Crystal record: In2YAlN4 (Ama2)

In2YAlN4 was built from In2GaAlN4 (I-4; itself made from InAlN2 by substitution) by replacing Ga by Y, then rearranging the Y and In atoms into a pattern of space group Ama2.

Method
VASP relaxed the cell in r2SCAN, with PBE PAW potentials (N, Al, Y_sv, In_d), a 520 eV cutoff, Gaussian smearing of 0.02 eV. That geometry also served for the hybrid HSEsol (VASP).

Computing times, on virtual CPUs of a shared Intel Xeon server
Method | k-points | One run
r2SCAN (VASP) | 5×5×4 | not given
r2SCAN (GPAW) | 5×5×4 | 15 min on 8 CPUs
mBJ (VASP) | 5×5×4 | not given
HSEsol (VASP) | 3×3×2 | not given
One run is the wall time to compute the 16-atom cell from scratch, at fixed geometry with those k-points, plus any analysis of its bands, orbitals and charges, which differs between methods.

Structure
The crystal is orthorhombic (Ama2). Its primitive cell in extended XYZ format, in Å:
16
Lattice="-2.4486 -2.4486 4.8963 2.4486 2.4486 4.8963 -4.9196 4.9196 0" pbc="T T T"
N -1.407 1.298 3.796
N -3.817 3.808 8.692
N -1.112 1.103 8.692
N -3.621 3.513 3.796
N -1.358 -1.358 5.991
N -1.396 3.523 6.012
N -3.609 1.311 5.991
N 1.326 1.326 6.012
Al -2.442 -2.442 4.896
Al -2.525 2.395 4.896
Y -0.035 2.425 2.442
Y -2.495 4.885 2.442
In -2.495 4.885 7.347
In -0.035 2.425 7.347
In -0.036 -0.036 4.891
In -0.034 4.885 4.891

Properties
Band gap (eV): r2SCAN gives 1.06, HSEsol gives 1.67
Formation energy (eV/atom): r2SCAN gives −0.838
Volume per atom (Å³): r2SCAN gives 14.75
Harmonic-mean electron mass (m_e): r2SCAN gives 0.157

In r2SCAN the gap is nearly direct in this ordered cell; the valence edge is mainly N p; the conduction edge is mainly N s and In s.

Stability
At 0 K, the machine-learned potential PET-OMat-S+D3(BJ) finds no imaginary vibration at the zone centre. In r2SCAN another ordering, of space group Fmm2, lies 29 meV/atom lower.